Relaxed structures: PbSrHf2O6

Shear strain was applied to PbSrHf2O6 between [010] and [100]. The strain is the decrease of the right angle between them, in hundredths of a radian. Indices refer to the conventional cell of the ordered crystal (Pmm2). Only the atoms relaxed in the strained cells.

PbSrHf2O6 (Pmm2), +0.75% shear strain between [010] and [100], relaxed in PBE:
{"group": "P2", "cell": {"a": 4.148, "b": 4.213, "c": 8.319, "beta": 90.43}, "sites": [["Hf", "2e", 0.0001, 0.915, 0.7468], ["O", "1a", 0, 0.9792, 0], ["O", "1b", 0, 0.9498, 0.5], ["O", "2e", 0.0007, 0.4383, 0.2667], ["O", "2e", 0.5, 0.967, 0.7502], ["Pb", "1c", 0.5, 0.3263, 0], ["Sr", "1d", 0.5, 0.384, 0.5]]}

PbSrHf2O6 (Pmm2), +1.5% shear strain between [010] and [100], relaxed in PBE:
{"group": "P2", "cell": {"a": 4.148, "b": 4.213, "c": 8.319, "beta": 90.86}, "sites": [["Hf", "2e", 0.0002, 0.915, 0.7468], ["O", "1a", 0, 0.9792, 0], ["O", "1b", 0, 0.9498, 0.5], ["O", "2e", 0.0015, 0.4383, 0.2666], ["O", "2e", 0.4999, 0.967, 0.7502], ["Pb", "1c", 0.5, 0.3264, 0], ["Sr", "1d", 0.5, 0.384, 0.5]]}

PbSrHf2O6 (Pmm2), +2.25% shear strain between [010] and [100], relaxed in PBE:
{"group": "P2", "cell": {"a": 4.148, "b": 4.213, "c": 8.32, "beta": 91.29}, "sites": [["Hf", "2e", 0.0002, 0.915, 0.7469], ["O", "1a", 0, 0.9792, 0], ["O", "1b", 0, 0.9498, 0.5], ["O", "2e", 0.0022, 0.4383, 0.2666], ["O", "2e", 0.4998, 0.967, 0.7502], ["Pb", "1c", 0.5, 0.3265, 0], ["Sr", "1d", 0.5, 0.384, 0.5]]}
